InAlC (F-43m)

InAlC was built from ZnAlC (F-43m; itself made from BeAlB by substitution) by replacing Zn by In.

We optimised the atoms and lattice with plane-wave PBEsol in our DFT code, keeping the symmetry. For comparison we relaxed it with the machine-learned potential MACE-MPA-0 and optB88-vdW (Quantum ESPRESSO).

Computing times, on virtual CPUs of a shared Intel Xeon (Granite Rapids) server
Method | k-points | One run
PBEsol (our DFT code) | 12×12×12 | 11 s on 1 CPU
optB88-vdW (Quantum ESPRESSO) | 12×12×12 | not given
r2SCAN+SOC (our DFT code) | 12×12×12 | 94 s on 1 CPU
MACE-MPA-0 | n/a | under 1 s on 1 CPU
One run is the wall time to compute the 3-atom cell from scratch, at fixed geometry with those k-points, plus any analysis of its bands, orbitals and charges, which differs between methods.

A machine-learned potential finds that this structure, once disturbed, distorts and gains at least 583 meV per atom. The density of states is a broadened average over interpolated bands, and can be 20% or more from the value at the Fermi level itself. The formation energy's elemental references include diamond-cubic C. The Fermi velocity is from interpolated bands, which at times puts it 10 to 20% too low.

The crystal is cubic (F-43m). Its primitive cell in extended XYZ format, in Å:
3
Lattice="0 2.8916 2.8916 2.8916 0 2.8916 2.8916 2.8916 0" pbc="T T T"
C 1.446 1.446 1.446
Al 0 0 0
In 2.892 2.892 2.892

At 0 K, PBEsol finds it unstable, with imaginary vibration at the zone centre (down to 87i cm⁻¹). In PBEsol it is unstable against its elements.

Formation energy (eV/atom): PBEsol gives 1.157, MACE-MPA-0 gives 1.104, optB88-vdW gives 1.098
Volume per atom (Å³): PBEsol gives 16.12, MACE-MPA-0 gives 15.90, optB88-vdW gives 16.90
Density of states at E_F (states/eV per atom): PBEsol gives 0.28, optB88-vdW gives 0.30
Highest phonon at Γ (cm⁻¹): PBEsol gives 221, MACE-MPA-0 gives 210
Mean Fermi velocity (10⁵ m/s): PBEsol gives 10.8, optB88-vdW gives 10.2

It has no band gap in PBEsol.